Relaxed structures: GeSi3O8

The amount of N in GeSi3O8 was varied, by putting it in place of one O atom (site 2 of 3) in cells of 36, 24 and 12 atoms. In each cell the atoms and the lattice relaxed.

N substituting for O (site 2 of 3) in GeSi3O8 (C2/m), 4.17% N, spin-polarized, relaxed in PBEsol (VASP):
36
Lattice="-4.2359 2.7427 -4.2439 4.2691 2.7427 -4.277 0.0166 -5.4855 -4.2605" pbc="T T T"
Ge 0.033 -0.002 -10.655
O 0.877 -1.433 -9.811
O 0.878 1.432 -9.811
O -1.274 0.003 -9.279
Si -2.089 -1.371 -8.513
Si 2.149 -1.38 -8.525
Si -2.092 1.372 -8.512
Si 2.149 1.38 -8.521
O -2.912 -2.742 -7.746
O 1.354 -2.746 -7.678
O -2.9 -0.002 -7.662
O 1.32 0.002 -7.746
O 1.349 2.747 -7.675
O -0.813 -1.432 -7.243
O 3.436 -1.303 -7.249
O -0.822 1.439 -7.228
O -0.819 4.048 -7.23
Si 0.038 -2.742 -6.398
Si -4.225 0.002 -6.372
Ge 0.017 0.001 -6.384
Si 0.021 2.74 -6.391
O 0.885 -4.059 -5.558
O 0.881 -1.43 -5.555
O -3.386 1.308 -5.534
O 0.861 1.438 -5.547
N -1.279 -2.743 -5.112
O 2.955 -0.002 -5.119
O -1.3 2.745 -5.101
O -1.297 0.014 -5.015
O 2.96 2.725 -5.032
Si -2.107 1.375 -4.254
Si 2.142 1.364 -4.274
O 1.321 -0.002 -3.507
O -0.832 -1.439 -2.97
O -0.825 1.43 -2.981
Ge 0.006 0.001 -2.124

N substituting for O (site 2 of 3) in GeSi3O8 (C2/m), 6.25% N, spin-polarized, relaxed in PBEsol (VASP):
24
Lattice="0 -5.4924 0 -4.2395 2.7462 -4.2462 4.2726 -2.7462 -4.2792" pbc="T T T"
O -0.818 -4.05 -7.233
O -0.818 -1.442 -7.233
Si 0.026 -2.746 -6.393
Ge 0.021 0 -6.398
O 0.861 -4.058 -5.554
O 0.861 -1.434 -5.554
N 2.975 -5.492 -5.131
O -1.295 -2.746 -5.103
O 2.956 -2.746 -5.027
O -1.293 0 -5.027
Si -2.109 -4.119 -4.257
Si 2.135 -4.116 -4.266
Si -2.109 -1.373 -4.257
Si 2.135 -1.376 -4.266
O 1.304 -5.492 -3.488
O -2.932 -2.746 -3.49
O 1.333 -2.746 -3.417
O -2.918 0 -3.402
O -0.832 -4.059 -2.983
O -0.832 -1.434 -2.983
Si 0.019 -2.746 -2.137
Ge -0.005 0 -2.118
O 0.866 -4.061 -1.294
O 0.866 -1.431 -1.294

N substituting for O (site 2 of 3) in GeSi3O8 (C2/m), 12.5% N, spin-polarized, relaxed in PBEsol (VASP):
12
Lattice="-0.0179 0 4.267 4.2724 -2.7561 -0.0178 4.2724 2.7561 -0.0178" pbc="T T T"
Si 6.401 -1.374 -0.024
Si 6.401 1.374 -0.024
O 1.297 0 0.78
O 5.598 0 0.831
O 3.424 -1.312 1.262
O 3.424 1.312 1.262
Si 4.277 0 2.109
Ge 8.52 0 2.107
O 5.115 -1.323 2.956
O 5.115 1.323 2.956
N 2.954 0 3.398
O 7.199 0 3.473
